Relaxed structures: BaLaFeTaO6

A uniaxial stress strained BaLaFeTaO6 along [100]. Positive strain is tensile. The atoms and the rest of the lattice relaxed, so that the only stress is the imposed one.

BaLaFeTaO6 (I-4), spin-polarized, relaxed in PBEsol (VASP):
{"group": "I-4", "cell": {"a": 5.633, "c": 8.142}, "sites": [["Ba", "2a", 0, 0, 0], ["Fe", "2d", 0, 0.5, 0.75], ["La", "2b", 0, 0, 0.5], ["O", "4f", 0, 0.5, 0.0052], ["O", "8g", 0.1938, 0.795, 0.2685], ["Ta", "2c", 0, 0.5, 0.25]]}

BaLaFeTaO6 (I-4), -0.8% uniaxial strain along [100], spin-polarized, relaxed in PBEsol (VASP):
{"group": "C2", "cell": {"a": 7.939, "b": 8.168, "c": 5.588, "beta": 134.71}, "sites": [["Ba", "2a", 0, 0.0006, 0], ["Fe", "2b", 0, 0.25, 0.5], ["La", "2a", 0, 0.4996, 0], ["O", "2b", 0, 0.5057, 0.5], ["O", "2b", 0, 0.9942, 0.5], ["O", "4c", 0.1938, 0.7314, 0.3972], ["O", "4c", 0.205, 0.2684, 0.0111], ["Ta", "2b", 0, 0.7502, 0.5]]}

BaLaFeTaO6 (I-4), -1.6% uniaxial strain along [100], spin-polarized, relaxed in PBEsol (VASP):
{"group": "C2", "cell": {"a": 7.912, "b": 8.195, "c": 5.543, "beta": 134.4}, "sites": [["Ba", "2a", 0, 0.0012, 0], ["Fe", "2b", 0, 0.2501, 0.5], ["La", "2a", 0, 0.4992, 0], ["O", "2b", 0, 0.5063, 0.5], ["O", "2b", 0, 0.9936, 0.5], ["O", "4c", 0.1937, 0.7313, 0.3954], ["O", "4c", 0.2051, 0.2683, 0.0111], ["Ta", "2b", 0, 0.7504, 0.5]]}

BaLaFeTaO6 (I-4), -2.4% uniaxial strain along [100], spin-polarized, relaxed in PBEsol (VASP):
{"group": "C2", "cell": {"a": 7.887, "b": 8.223, "c": 5.497, "beta": 134.1}, "sites": [["Ba", "2a", 0, 0.0019, 0], ["Fe", "2b", 0, 0.2502, 0.5], ["La", "2a", 0, 0.4987, 0], ["O", "2b", 0, 0.5068, 0.5], ["O", "2b", 0, 0.993, 0.5], ["O", "4c", 0.1935, 0.7311, 0.3935], ["O", "4c", 0.205, 0.2683, 0.0112], ["Ta", "2b", 0, 0.7506, 0.5]]}

BaLaFeTaO6 (I-4), -2.4% uniaxial strain along [100], other dimensions held, spin-polarized, relaxed in PBEsol (VASP):
{"group": "C2", "cell": {"a": 7.871, "b": 8.142, "c": 5.497, "beta": 134.3}, "sites": [["Ba", "2a", 0, 0.0015, 0], ["Fe", "2b", 0, 0.2501, 0.5], ["La", "2a", 0, 0.4989, 0], ["O", "2b", 0, 0.5055, 0.5], ["O", "2b", 0, 0.9944, 0.5], ["O", "4c", 0.1946, 0.7316, 0.3957], ["O", "4c", 0.2049, 0.2679, 0.0099], ["Ta", "2b", 0, 0.7505, 0.5]]}
